Relaxed structures: SbTeSe4

Biaxial strain was applied to SbTeSe4 in the (001) plane. Positive strain is tensile. Indices refer to the conventional cell of the ordered crystal (C2/c). On the hexagonal axes of the simpler crystal in which Sb and Te aren't told apart, (001) is of the type {0001}. The atoms and the rest of the lattice relaxed, so that the only stress is the imposed one.

SbTeSe4 (C2/c), -0.75% biaxial strain in the (001) plane, relaxed in r2SCAN+D3(BJ) (VASP):
{"group": "C2/c", "cell": {"a": 13.328, "b": 7.716, "c": 12.638, "beta": 100.22}, "sites": [["Sb", "8f", 0.125, 0.1248, 0.5], ["Se", "8f", 0.0642, 0.1232, 0.1355], ["Se", "8f", 0.065, 0.3744, 0.6355], ["Se", "8f", 0.1852, 0.1244, 0.8638], ["Se", "8f", 0.1856, 0.3752, 0.3651], ["Te", "8f", 0.1251, 0.3749, 0]]}

SbTeSe4 (C2/c), -0.75% biaxial strain in the (001) plane, relaxed in rev-vdW-DF2 (VASP):
{"group": "C2/c", "cell": {"a": 13.434, "b": 7.774, "c": 12.451, "beta": 100.43}, "sites": [["Sb", "8f", 0.1249, 0.1246, 0.4997], ["Se", "8f", 0.0653, 0.3746, 0.6397], ["Se", "8f", 0.0653, 0.1234, 0.1407], ["Se", "8f", 0.1845, 0.1253, 0.8588], ["Se", "8f", 0.185, 0.376, 0.3609], ["Te", "8f", 0.1252, 0.3746, 0.0003]]}

SbTeSe4 (C2/c), +0.75% biaxial strain in the (001) plane, relaxed in r2SCAN+D3(BJ) (VASP):
{"group": "C2/c", "cell": {"a": 13.53, "b": 7.833, "c": 12.473, "beta": 100.54}, "sites": [["Sb", "8f", 0.1249, 0.1247, 0.4999], ["Se", "8f", 0.064, 0.1223, 0.1355], ["Se", "8f", 0.0652, 0.3743, 0.6352], ["Se", "8f", 0.1852, 0.1238, 0.864], ["Se", "8f", 0.1855, 0.3756, 0.3652], ["Te", "8f", 0.1252, 0.3751, 0.0001]]}

SbTeSe4 (C2/c), +0.75% biaxial strain in the (001) plane, relaxed in rev-vdW-DF2 (VASP):
{"group": "C2/c", "cell": {"a": 13.637, "b": 7.892, "c": 12.281, "beta": 100.77}, "sites": [["Sb", "8f", 0.1248, 0.1246, 0.4996], ["Se", "8f", 0.0653, 0.1228, 0.1409], ["Se", "8f", 0.0654, 0.3744, 0.6395], ["Se", "8f", 0.1844, 0.125, 0.8588], ["Se", "8f", 0.1849, 0.3764, 0.3608], ["Te", "8f", 0.1252, 0.3746, 0.0004]]}

SbTeSe4 (C2/c), +1.5% biaxial strain in the (001) plane, relaxed in r2SCAN+D3(BJ) (VASP):
{"group": "C2/c", "cell": {"a": 13.63, "b": 7.891, "c": 12.382, "beta": 100.69}, "sites": [["Sb", "8f", 0.1248, 0.1247, 0.4998], ["Se", "8f", 0.0639, 0.1217, 0.1357], ["Se", "8f", 0.0653, 0.3743, 0.6351], ["Se", "8f", 0.1853, 0.1235, 0.864], ["Se", "8f", 0.1855, 0.3758, 0.3652], ["Te", "8f", 0.1253, 0.3754, 0.0002]]}

SbTeSe4 (C2/c), +1.5% biaxial strain in the (001) plane, relaxed in rev-vdW-DF2 (VASP):
{"group": "C2/c", "cell": {"a": 13.739, "b": 7.951, "c": 12.191, "beta": 100.94}, "sites": [["Sb", "8f", 0.1248, 0.1246, 0.4995], ["Se", "8f", 0.0654, 0.1225, 0.1411], ["Se", "8f", 0.0654, 0.3744, 0.6395], ["Se", "8f", 0.1843, 0.1249, 0.8587], ["Se", "8f", 0.1849, 0.3764, 0.3607], ["Te", "8f", 0.1253, 0.3746, 0.0004]]}

SbTeSe4 (C2/c), +1.5% biaxial strain in the (001) plane, other dimensions held, relaxed in r2SCAN+D3(BJ) (VASP):
{"group": "C2/c", "cell": {"a": 13.63, "b": 7.891, "c": 12.551, "beta": 100.54}, "sites": [["Sb", "8f", 0.1249, 0.1247, 0.4999], ["Se", "8f", 0.0637, 0.122, 0.1339], ["Se", "8f", 0.065, 0.3742, 0.6336], ["Se", "8f", 0.1856, 0.1237, 0.8657], ["Se", "8f", 0.1858, 0.3756, 0.3667], ["Te", "8f", 0.1253, 0.3753, 0]]}

SbTeSe4 (C2/c), +1.5% biaxial strain in the (001) plane, other dimensions held, relaxed in rev-vdW-DF2 (VASP):
{"group": "C2/c", "cell": {"a": 13.739, "b": 7.951, "c": 12.372, "beta": 100.75}, "sites": [["Sb", "8f", 0.1249, 0.1247, 0.4996], ["Se", "8f", 0.065, 0.1227, 0.1391], ["Se", "8f", 0.0651, 0.3745, 0.6378], ["Se", "8f", 0.1848, 0.1249, 0.8607], ["Se", "8f", 0.1852, 0.3763, 0.3624], ["Te", "8f", 0.1252, 0.3747, 0.0004]]}
